Relaxed structures: CdHgZnTe3

Films of CdHgZnTe3 with (100) faces were cut to different thicknesses. Each has the bulk's composition, and bare surfaces. Indices refer to the conventional cell of the ordered crystal (Imm2). On the tetragonal axes of the simpler crystal in which Cd and Hg aren't told apart, (100) is of the type {100}. The in-plane lattice was held at the bulk's, and all atoms relaxed.

The (100) surface of CdHgZnTe3 (Imm2), 4.5 Å film, relaxed in PBEsol (Quantum ESPRESSO):
12
Lattice="19.1642 0 0 0 4.4961 0 0 0 15.2429" pbc="T T F"
Te 17.343 0 6.164
Te 4.412 0 6.3
Te 11.1 0 6.26
Cd 16.144 2.248 7.246
Zn 3.423 2.248 7.264
Hg 9.863 2.248 7.321
Hg 0.28 0 7.921
Cd 6.562 0 7.997
Zn 13.005 0 7.979
Te 13.994 2.248 8.943
Te 1.518 2.248 8.983
Te 7.761 2.248 9.078

The (100) surface of CdHgZnTe3 (Imm2), 6.7 Å film, relaxed in PBEsol (Quantum ESPRESSO):
18
Lattice="19.1642 0 0 0 4.4961 0 0 0 17.4857" pbc="T T F"
Te 17.609 0 6.224
Te 4.572 0 6.299
Te 11.373 0 6.4
Zn 3.423 2.248 7.016
Hg 9.915 2.248 7.049
Cd 16.198 2.248 6.955
Cd 5.968 0 8.743
Zn 12.571 0 8.743
Hg 18.862 0 8.743
Te 1.487 2.248 8.743
Te 7.709 2.248 8.743
Te 14.076 2.248 8.743
Hg 9.915 2.248 10.437
Zn 3.423 2.248 10.47
Cd 16.198 2.248 10.531
Te 11.373 0 11.086
Te 4.572 0 11.186
Te 17.609 0 11.262

The (100) surface of CdHgZnTe3 (Imm2), 9.0 Å film, relaxed in PBEsol (Quantum ESPRESSO):
24
Lattice="19.1642 0 0 0 4.4961 0 0 0 19.7286" pbc="T T F"
Te 17.6 0 6.187
Te 4.499 0 6.253
Te 11.357 0 6.318
Zn 3.461 2.248 7.13
Hg 9.971 2.248 7.132
Cd 16.274 2.248 7.097
Cd 6.128 0 8.514
Hg 19.081 0 8.536
Zn 12.672 0 8.565
Te 7.802 2.248 8.827
Te 14.121 2.248 8.819
Te 1.601 2.248 8.936
Te 11.183 0 10.793
Te 4.539 0 10.91
Te 17.384 0 10.901
Zn 3.09 2.248 11.164
Hg 9.499 2.248 11.192
Cd 15.71 2.248 11.214
Hg 0.389 0 12.597
Cd 6.692 0 12.632
Zn 13.043 0 12.598
Te 1.775 2.248 13.411
Te 8.018 2.248 13.542
Te 14.081 2.248 13.475
